Relaxed structures: ScAg

The outermost plane of Sc on both faces of a (110) film of ScAg was replaced by Li, Mg or Zn. The film has 8 atoms in its cell. They relaxed, at the in-plane lattice that an earlier step gave it.

A (110) film of ScAg, about 10 Å thick, relaxed in PBEsol (GPAW):
8
Lattice="3.3812 0 0 0 4.7818 0 0 0 20.1802" pbc="T T F"
Sc 1.691 0 6.462
Ag 0 2.391 6.703
Ag 0 0 8.757
Sc 1.691 2.391 8.945
Sc 1.691 0 11.235
Ag 0 2.391 11.424
Ag 0 0 13.477
Sc 1.691 2.391 13.718

A (110) film of ScAg, about 10 Å thick, relaxed in rev-vdW-DF2 (CP2K):
8
Lattice="3.3812 0 0 0 4.7818 0 0 0 20.1802" pbc="T T F"
Sc 1.691 0 6.403
Ag 0 2.391 6.631
Ag 0 0 8.763
Sc 1.691 2.391 8.922
Sc 1.691 0 11.258
Ag 0 2.391 11.417
Ag 0 0 13.549
Sc 1.691 2.391 13.777

A (110) film of ScAg, about 10 Å thick, with Li for the outermost Sc, relaxed in PBEsol (GPAW):
8
Lattice="3.3812 0 0 0 4.7818 0 0 0 20.2357" pbc="T T F"
Li 1.691 0 6.713
Ag 0 2.391 6.765
Ag 0 0 8.966
Sc 1.691 2.391 8.971
Sc 1.691 0 11.265
Ag 0 2.391 11.27
Ag 0 0 13.471
Li 1.691 2.391 13.522

A (110) film of ScAg, about 10 Å thick, with Li for the outermost Sc, relaxed in rev-vdW-DF2 (CP2K):
8
Lattice="3.3812 0 0 0 4.7818 0 0 0 20.2357" pbc="T T F"
Li 1.691 0 6.626
Ag 0 2.391 6.67
Ag 0 0 8.929
Sc 1.691 2.391 8.944
Sc 1.691 0 11.292
Ag 0 2.391 11.306
Ag 0 0 13.565
Li 1.691 2.391 13.609

A (110) film of ScAg, about 10 Å thick, with Mg for the outermost Sc, relaxed in PBEsol (GPAW):
8
Lattice="3.3812 0 0 0 4.7818 0 0 0 20.2357" pbc="T T F"
Ag 0 2.391 6.599
Mg 1.691 0 6.704
Sc 1.691 2.391 8.871
Ag 0 0 9.077
Ag 0 2.391 11.159
Sc 1.691 0 11.365
Mg 1.691 2.391 13.532
Ag 0 0 13.637

A (110) film of ScAg, about 10 Å thick, with Zn for the outermost Sc, relaxed in PBEsol (GPAW):
8
Lattice="3.3812 0 0 0 4.7818 0 0 0 20.2357" pbc="T T F"
Ag 0 2.391 6.596
Zn 1.691 0 7
Sc 1.691 2.391 8.822
Ag 0 0 9.15
Ag 0 2.391 11.086
Sc 1.691 0 11.414
Zn 1.691 2.391 13.235
Ag 0 0 13.64

A (110) film of ScAg, about 10 Å thick, with Zn for the outermost Sc, relaxed in rev-vdW-DF2 (CP2K):
8
Lattice="3.3812 0 0 0 4.7818 0 0 0 20.2357" pbc="T T F"
Ag 0 2.391 6.471
Zn 1.691 0 6.932
Sc 1.691 2.391 8.765
Ag 0 0 9.176
Ag 0 2.391 11.06
Sc 1.691 0 11.471
Zn 1.691 2.391 13.304
Ag 0 0 13.765
